Relaxed structures: Hf3N2

Films of Hf3N2 with (11-20) faces were cut to different thicknesses. Each has the bulk's composition, and bare surfaces. The in-plane lattice was held at the bulk's, and all atoms relaxed.

The (11-20) surface of Hf3N2 (R-3m), 6.4 Å film, relaxed in PBE (Quantum ESPRESSO):
20
Lattice="8.0099 0.0008 0 -1.2975 5.4298 0 0 0 17.8281" pbc="T T F"
Hf 2.243 1.248 6.532
Hf 4.47 4.182 6.532
N 6.506 0.658 6.619
Hf -0.649 2.715 6.556
N 0.206 4.772 6.619
Hf 0 0 8.131
Hf 4.998 1.295 8.065
N 0.863 2.069 8.052
N 5.849 3.361 8.052
Hf 1.714 4.136 8.065
Hf -0.649 2.715 9.697
N 6.498 0.647 9.776
Hf 2.363 1.421 9.763
Hf 4.349 4.01 9.763
N 0.215 4.784 9.776
N 0.855 2.057 11.209
N 5.858 3.373 11.209
Hf 0 0 11.272
Hf 5.118 1.467 11.296
Hf 1.594 3.963 11.296

The (11-20) surface of Hf3N2 (R-3m), 8.0 Å film, relaxed in PBE (Quantum ESPRESSO):
25
Lattice="8.0099 0.0008 0 -1.2975 5.4298 0 0 0 19.4375" pbc="T T F"
Hf 2.263 1.253 6.52
Hf 4.449 4.177 6.52
N 6.505 0.652 6.631
Hf -0.649 2.715 6.588
N 0.208 4.779 6.631
Hf 0 0 8.09
Hf 4.969 1.262 8.081
N 0.828 2.102 8.055
N 5.884 3.328 8.055
Hf 1.743 4.168 8.081
N 6.48 0.65 9.719
Hf 2.296 1.446 9.719
Hf -0.649 2.715 9.719
Hf 4.417 3.984 9.719
N 0.233 4.78 9.719
Hf 0 0 11.348
Hf 4.969 1.262 11.356
N 0.828 2.102 11.382
N 5.884 3.328 11.382
Hf 1.743 4.168 11.356
N 6.505 0.652 12.807
Hf -0.649 2.715 12.849
N 0.208 4.779 12.807
Hf 2.263 1.253 12.917
Hf 4.449 4.177 12.917

The (11-20) surface of Hf3N2 (R-3m), 9.7 Å film, relaxed in PBE (Quantum ESPRESSO):
30
Lattice="8.0099 0.0008 0 -1.2975 5.4298 0 0 0 21.0468" pbc="T T F"
Hf 2.235 1.267 6.518
Hf 4.478 4.163 6.518
N 6.505 0.645 6.625
Hf -0.649 2.715 6.559
N 0.208 4.786 6.625
Hf 0 0 8.113
Hf 4.973 1.263 8.066
N 0.826 2.098 8.069
N 5.886 3.333 8.069
Hf 1.739 4.168 8.066
N 6.512 0.631 9.718
Hf 2.324 1.474 9.734
Hf -0.649 2.715 9.683
Hf 4.389 3.956 9.734
N 0.2 4.799 9.718
Hf 5.038 1.242 11.313
N 0.849 2.085 11.329
N 5.863 3.346 11.329
Hf 1.675 4.189 11.313
Hf 0 0 11.364
Hf -0.649 2.715 12.934
N 6.535 0.618 12.977
Hf 2.388 1.453 12.981
Hf 4.325 3.978 12.981
N 0.178 4.813 12.977
N 0.857 2.071 14.422
N 5.856 3.36 14.422
Hf 0 0 14.488
Hf 5.127 1.448 14.529
Hf 1.586 3.982 14.529

The (11-20) surface of Hf3N2 (R-3m), 11.3 Å film, relaxed in PBE (Quantum ESPRESSO):
35
Lattice="8.0099 0.0008 0 -1.2975 5.4298 0 0 0 22.6562" pbc="T T F"
Hf 2.242 1.267 6.52
Hf 4.47 4.163 6.52
N 6.504 0.645 6.621
Hf -0.649 2.715 6.564
N 0.209 4.786 6.621
Hf 0 0 8.096
Hf 4.977 1.26 8.067
N 0.826 2.102 8.065
N 5.886 3.328 8.065
Hf 1.735 4.171 8.067
N 6.519 0.63 9.731
Hf 2.32 1.475 9.722
Hf -0.649 2.715 9.7
Hf 4.392 3.955 9.722
N 0.194 4.801 9.731
Hf 0 0 11.328
Hf 5.001 1.222 11.328
N 0.824 2.104 11.328
N 5.889 3.327 11.328
Hf 1.711 4.209 11.328
N 6.519 0.63 12.925
Hf 2.32 1.475 12.934
Hf 4.392 3.955 12.934
N 0.194 4.801 12.925
Hf -0.649 2.715 12.956
Hf 0 0 14.56
Hf 4.977 1.26 14.589
N 0.826 2.102 14.591
N 5.886 3.328 14.591
Hf 1.735 4.171 14.589
N 6.504 0.645 16.035
N 0.209 4.786 16.035
Hf 2.242 1.267 16.136
Hf -0.649 2.715 16.092
Hf 4.47 4.163 16.136
